Orthorhombic Ba2PbAsBi from first principles

This crystal was derived from Ba2HgAsBi (Cmc21) by replacing Hg by Pb.

We optimised the atoms and lattice with plane-wave r2SCAN in VASP, keeping the symmetry. We then ran the hybrid HSE06 (VASP) and AM05 (VASP) on the result. For comparison we relaxed it with PBEsol (GPAW).

Computing times, on virtual CPUs of a shared Intel Xeon server
Method | k-points | One run
r2SCAN (VASP) | 7×7×4 | not given
r2SCAN (GPAW) | 7×7×4 | 20 min on 8 CPUs
PBEsol (GPAW) | 7×7×4 | 6.1 min on 8 CPUs
AM05 (VASP) | 7×7×4 | not given
HSE06 (VASP) | 4×4×2 | not given
One run is the wall time to compute the 10-atom cell from scratch, at fixed geometry with those k-points, plus any analysis of its bands, orbitals and charges, which differs between methods.

Spin-orbit coupling is left out of the properties listed below, though the crystal holds Bi and Pb.

Method | Band gap (eV) | Formation energy (eV/atom) | Volume per atom (Å³)
r2SCAN | 0.22 | −0.953 | 39.14
HSE06 | 0.34 | n/a | n/a
PBEsol | n/a | −0.759 | 37.77
AM05 | 0.06 | n/a | n/a

The r2SCAN gap is so narrow that the bands may be crossed or inverted. The machine-learned potential MACE-MPA-0 has no result, as it relaxes the crystal to another structure.

The crystal is orthorhombic (Cmc21). Its primitive cell in fractional coordinates:
a, b, c = 10.549, 10.549, 7.992 Å; α, β, γ = 90°, 90°, 153.89°
As 0.816 0.184 0.2585
As 0.184 0.816 0.7585
Ba 0.9564 0.0436 0.4864
Ba 0.0436 0.9564 0.9864
Ba 0.7907 0.2093 0.8527
Ba 0.2093 0.7907 0.3527
Pb 0.6064 0.3936 0.682
Pb 0.3936 0.6064 0.182
Bi 0.5778 0.4222 0.3089
Bi 0.4222 0.5778 0.8089